Magnetic moments of Tl2ZnFeF7 (Imma)

The starting structure is that of Na2MgAlF7 (Imma), with Al replaced by Fe, Na replaced by Tl, and Mg replaced by Zn.

Method
VASP relaxed the atoms and the lattice in PBE+U, with PBE PAW potentials (F, Fe_pv, Zn, Tl_d), a 520 eV cutoff, Gaussian smearing of 0.05 eV, U = 5.3 eV on Fe d and 4×4×4 k-points along the computed cell's own vectors. r2SCAN was run once at that geometry, with no U, from the same starting spins. The spins are collinear and spin–orbit coupling is left out, so no moment has an orbital part. An atom's moment is the part within a sphere round it, so the atoms' moments needn't add up to the cell's. In a test, such moments on V to Ni lay typically 0.2 to 0.4 μB from measured ordered moments. In a test, a search of spin orders like the one below ended with antiparallel spins for three in four known antiferromagnets, and with parallel ones for seven in eight ferromagnets.

Computing times, on virtual CPUs of a shared Intel Xeon server
Method | k-points | Work | Runs | Total CPU time
PBE+U (VASP) | 4×4×4 | 1 cell of 22 atoms, relaxed | 4 | 3.1 h
r2SCAN (VASP) | 4×4×4 | 1 cell of 22 atoms, fixed geometry | 1 | 2.1 h
A total includes any relaxation, mostly from another method's geometry, and further runs for band edges, spin states, other properties or references, whose cells and meshes can differ.

The PBE+U formation energy is against the pure elements, each relaxed by the same method but with no U on Fe. It includes the fitted corrections of Wang et al. (2021) that the Materials Project uses: −0.462 eV for each F and −2.256 eV for each Fe. In a test on known compounds, such values lay typically 0.05 eV per atom from measured enthalpies, and over 0.18 in one case of ten. It doesn't show whether the crystal is stable against other compounds.

Structure
The crystal is orthorhombic (Imma). Its 22-atom cell in JSON:
{"lattice_angstrom": [[-3.8944, 5.4442, 4.2093], [3.8944, -5.4442, 4.2093], [3.8944, 5.4442, -4.2093]], "species": ["F", "F", "F", "F", "F", "F", "F", "F", "F", "F", "F", "F", "F", "F", "Fe", "Fe", "Zn", "Zn", "Tl", "Tl", "Tl", "Tl"], "fractional": [[0.4138, 0.1638, 0.25], [0.5862, 0.8362, 0.75], [0.1166, 0.701, 0.4157], [0.8834, 0.299, 0.5843], [0.7853, 0.701, 0.0843], [0.2147, 0.299, 0.9157], [0.8072, 0.6034, 0.5673], [0.1928, 0.7602, 0.7962], [0.5361, 0.6034, 0.2962], [0.4639, 0.7602, 0.0673], [0.4639, 0.3966, 0.7038], [0.5361, 0.2398, 0.9327], [0.1928, 0.3966, 0.4327], [0.8072, 0.2398, 0.2038], [0.0, 0.5, 0.5], [0.5, 0.5, 0.0], [0.5, 0.5, 0.5], [0.5, 0.0, 0.0], [0.0, 0.0, 0.5], [0.0, 0.5, 0.0], [0.5, 0.0, 0.5], [0.0, 0.0, 0.0]]}

Spin moments in μB, in the same order of atoms:
PBE+U: 0.00 0.00 0.08 0.08 −0.08 −0.08 0.07 0.07 −0.07 −0.07 −0.07 −0.07 0.07 0.07 4.42 −4.42 0.00 0.00 0.00 0.00 0.00 0.00
r2SCAN: 0.00 0.00 0.11 0.11 −0.11 −0.11 0.09 0.09 −0.09 −0.09 −0.09 −0.09 0.09 0.09 4.27 −4.27 0.00 0.00 0.00 0.00 0.00 0.00

Results
Property | Method and value
Net spin moment of the 22-atom cell | PBE+U gives 0.00 μB, r2SCAN gives 0.00 μB
Formation energy | PBE+U gives −2.443 eV/atom
Volume | PBE+U gives 16.23 Å³ per atom

In PBE+U the state given has antiparallel spins that cancel, and a gap at the computed k-points. Its spins started with sizes of 5 μB on Fe. The crystal was first relaxed from a start with parallel spins, and one other pattern of signs was then tried at that geometry. That lay 2 meV per atom of Fe below the first state, so it was relaxed in its turn and is the one given. The first had parallel spins, with a net moment of 10.00 μB for this cell. So small a difference leaves the true order open. The relaxation kept the symmetry of the atoms and their starting spins. Any distortions of under 0.02 Å were then averaged out.